Cubic Co6BSnPb from first principles

Co6BSnPb was modelled from Co6BSn2 (Fm-3m) by replacing 50% of the Sn by Pb in an ordered pattern.

The geometry is from r2SCAN (VASP, 520 eV cutoff) under symmetry constraints. Values from PBEsol (VASP) and the machine-learned potential MACE-MPA-0 follow a separate relaxation.

Computing times, on virtual CPUs of a shared Intel Xeon server
Method | k-points | One run
r2SCAN (VASP) | 7×7×7 | not given
PBEsol (VASP) | 7×7×7 | not given
r2SCAN+SOC (VASP) | 7×7×7 | not given
rSCAN (VASP) | 7×7×7 | not given
MACE-MPA-0 | n/a | under 1 s on 1 CPU
PBEsol+DMFT (w2dynamics) | 12×12×12 | 7 min on 8 CPUs
One run is the wall time to compute the 9-atom cell from scratch, at fixed geometry with those k-points, plus any analysis of its bands, orbitals and charges, which differs between methods. DMFT's k-points and times are for primitive cells, which can have fewer atoms, and one run covers its bands and all the iterations of its loop.

r2SCAN: This metal's shear constants change too much with the k-mesh or smearing to give. r2SCAN tends to overstate a metal's moments. Bulk Co6BSnPb was computed with parallel spins. At its relaxed geometry under PBEsol, one antiparallel start ends within 15 meV per magnetic atom, so the true order is left open. That test may not hold for r2SCAN, which finds much larger moments.

Property | r2SCAN | PBEsol | MACE-MPA-0
Formation energy (eV/atom) | 0.196 | 0.030 | 0.099
Spin moment per atom (μB) | 1.01 | 0.31 | n/a
Volume per atom (Å³) | 12.83 | 11.79 | 12.47
Bulk modulus (GPa) | 132 | 196 | 165

It has no band gap in r2SCAN, and the states at the Fermi level are mainly Co d. The hybrid HSE06 in the program VASP has no result, as it failed a test of convergence. Dynamical mean-field theory (PBEsol+DMFT in w2dynamics; U = 7.3 eV and J = 0.88 eV on Co d) describes the paramagnet at 600 K. Such results depend on U and J. The paramagnet is a Fermi liquid. It has a mass enhancement of 1.9 and no large unscreened d moment.

At 0 K, MACE-MPA-0 finds no imaginary vibration in a supercell of 72 atoms. In r2SCAN it is unstable against its elements.

The crystal is cubic (F-43m). Its primitive cell in extended XYZ format, in Å:
9
Lattice="0 3.8653 3.8653 3.8653 0 3.8653 3.8653 3.8653 0" pbc="T T T"
B 0 0 0
Co 2 3.865 3.865
Co 5.731 3.865 3.865
Co 3.865 2 3.865
Co 3.865 5.731 3.865
Co 3.865 3.865 2
Co 3.865 3.865 5.731
Pb 1.933 1.933 1.933
Sn 5.798 5.798 5.798